NaAgPdH4 (P4/nmm)

This crystal was modelled from Na2PdH4 (I4/mmm) by replacing 50% of the Na by Ag in an ordered pattern, then rearranging the Ag and Na atoms into a pattern of space group P4/nmm.

Method
We optimised the atoms and lattice with plane-wave PBE in VASP, keeping the symmetry. We then ran the hybrid HSE06@PBE (GPAW) and r2SCAN (Quantum ESPRESSO) on the result. For comparison we relaxed it with the machine-learned potential SevenNet-l3i5.

Computing times, on virtual CPUs of a shared server
Method | k-points | One run
PBE (VASP) | 5×5×4 | not given
r2SCAN (Quantum ESPRESSO) | 5×5×4 | 2.5 min on 6 CPUs
HSE06@PBE (GPAW) | 3×3×2 | not given
SevenNet-l3i5 | n/a | 1 s on 1 CPU
One run is the wall time to compute the 14-atom cell from scratch, at fixed geometry with those k-points, plus any analysis of its bands, orbitals and charges, which differs between methods.

A machine-learned potential finds that this structure, once disturbed, distorts and gains at least 15 meV per atom.

Structure
The crystal is tetragonal, P4/nmm (No. 129, origin choice 1), with a = 5.236 Å, c = 6.191 Å. Its sites are H 8j (0.225, 0.275, 0.281); Ag 2b (0, 0, 1/2); Na 2a (0, 0, 0); Pd 2c (0, 1/2, 0.286). Na has 8 H at 2.55 Å; Ag has 8 H at 2.30 Å.

Stability
At 0 K, PBE finds it unstable, with imaginary vibration at the zone centre (down to 350i cm⁻¹).

Properties
Property | Method and value
Band gap (eV) | PBE gives 0.64, HSE06@PBE gives 1.53, r2SCAN gives 0.94
Formation energy (eV/atom) | PBE gives −0.026, SevenNet-l3i5 gives 0.020
Volume per atom (Å³) | PBE gives 12.12, SevenNet-l3i5 gives 11.88
Harmonic-mean electron mass (m_e) | PBE gives 0.354
Harmonic-mean hole mass (m_e) | PBE gives 0.80

In PBE the gap is direct in this ordered cell; the valence edge is mainly Ag d and H s.